Relaxed structures: InGaZnO4

A uniaxial stress strained InGaZnO4 along [11-20]. Positive strain is tensile. Indices refer to the conventional cell of the ordered crystal (R3m). The atoms and the rest of the lattice relaxed, so that the only stress is the imposed one.

InGaZnO4 (R3m), +0.8% uniaxial strain along [11-20], relaxed in PBE (VASP):
{"group": "Cm", "cell": {"a": 5.802, "b": 3.387, "c": 8.907, "beta": 102.44}, "sites": [["Ga", "2a", 0.2126, 0, 0.6389], ["In", "2a", 0.497, 0.5, 0.9907], ["O", "2a", 0.1381, 0, 0.4093], ["O", "2a", 0.2039, 0.5, 0.1138], ["O", "2a", 0.2897, 0, 0.8665], ["O", "2a", 0.3773, 0.5, 0.6369], ["Zn", "2a", 0.2814, 0.5, 0.3439]]}

InGaZnO4 (R3m), +1.6% uniaxial strain along [11-20], relaxed in PBE (VASP):
{"group": "Cm", "cell": {"a": 5.783, "b": 3.414, "c": 8.882, "beta": 102.33}, "sites": [["Ga", "2a", 0.2122, 0, 0.6389], ["In", "2a", 0.4971, 0.5, 0.9907], ["O", "2a", 0.1397, 0, 0.4091], ["O", "2a", 0.2033, 0.5, 0.1136], ["O", "2a", 0.2907, 0, 0.8667], ["O", "2a", 0.3755, 0.5, 0.6367], ["Zn", "2a", 0.2816, 0.5, 0.3443]]}

InGaZnO4 (R3m), +2.4% uniaxial strain along [11-20], relaxed in PBE (VASP):
{"group": "Cm", "cell": {"a": 5.765, "b": 3.441, "c": 8.857, "beta": 102.22}, "sites": [["Ga", "2a", 0.2117, 0, 0.6389], ["In", "2a", 0.4972, 0.5, 0.9908], ["O", "2a", 0.1414, 0, 0.4088], ["O", "2a", 0.2027, 0.5, 0.1135], ["O", "2a", 0.2916, 0, 0.8668], ["O", "2a", 0.3737, 0.5, 0.6364], ["Zn", "2a", 0.2818, 0.5, 0.3448]]}

InGaZnO4 (R3m), +2.4% uniaxial strain along [11-20], other dimensions held, relaxed in PBE (VASP):
{"group": "Cm", "cell": {"a": 5.821, "b": 3.441, "c": 8.931, "beta": 102.55}, "sites": [["Ga", "2a", 0.2119, 0, 0.639], ["In", "2a", 0.4975, 0.5, 0.9906], ["O", "2a", 0.1395, 0, 0.4093], ["O", "2a", 0.2042, 0.5, 0.1132], ["O", "2a", 0.2908, 0, 0.8668], ["O", "2a", 0.3751, 0.5, 0.6365], ["Zn", "2a", 0.281, 0.5, 0.3446]]}
